Relaxed structures: Mg3Au

The outermost plane of Mg on both faces of a (0001) film of Mg3Au was replaced by Ag, In or Hg. The film has 12 atoms in its cell. They relaxed, at the in-plane lattice that an earlier step gave it.

A (0001) film of Mg3Au, about 13 Å thick, relaxed in PBE (VASP):
12
Lattice="4.6967 0 0 -2.3484 4.0675 0 0 0 24.5527" pbc="T T F"
Mg 0 2.712 6.622
Mg 0 0 8.029
Au 2.348 1.356 7.955
Mg 0 2.712 9.52
Mg 2.348 1.356 10.783
Mg 0 0 12.276
Au 0 2.712 12.276
Mg 2.348 1.356 13.769
Mg 0 2.712 15.032
Mg 0 0 16.524
Au 2.348 1.356 16.598
Mg 0 2.712 17.931

A (0001) film of Mg3Au, about 13 Å thick, with Ag for the outermost Mg, relaxed in PBE (VASP):
12
Lattice="4.6967 0 0 -2.3484 4.0675 0 0 0 24.3207" pbc="T T F"
Ag 0 2.712 6.623
Mg 0 0 7.457
Au 2.348 1.356 8.029
Mg 0 2.712 9.319
Mg 2.348 1.356 10.707
Mg 0 0 12.16
Au 0 2.712 12.16
Mg 2.348 1.356 13.613
Mg 0 2.712 15.002
Au 2.348 1.356 16.292
Mg 0 0 16.864
Ag 0 2.712 17.698

A (0001) film of Mg3Au, about 13 Å thick, with In for the outermost Mg, relaxed in PBE (VASP):
12
Lattice="4.6967 0 0 -2.3484 4.0675 0 0 0 24.3207" pbc="T T F"
In 0 2.712 6.224
Mg 0 0 7.736
Au 2.348 1.356 7.998
Mg 0 2.712 9.321
Mg 2.348 1.356 10.705
Mg 0 0 12.16
Au 0 2.712 12.16
Mg 2.348 1.356 13.615
Mg 0 2.712 14.999
Au 2.348 1.356 16.323
Mg 0 0 16.585
In 0 2.712 18.097

A (0001) film of Mg3Au, about 13 Å thick, with Hg for the outermost Mg, relaxed in PBE (VASP):
12
Lattice="4.6967 0 0 -2.3484 4.0675 0 0 0 24.3207" pbc="T T F"
Hg 0 2.712 6.217
Mg 0 0 7.452
Au 2.348 1.356 8.084
Mg 0 2.712 9.263
Mg 2.348 1.356 10.727
Mg 0 0 12.16
Au 0 2.712 12.16
Mg 2.348 1.356 13.594
Mg 0 2.712 15.058
Au 2.348 1.356 16.237
Mg 0 0 16.869
Hg 0 2.712 18.103
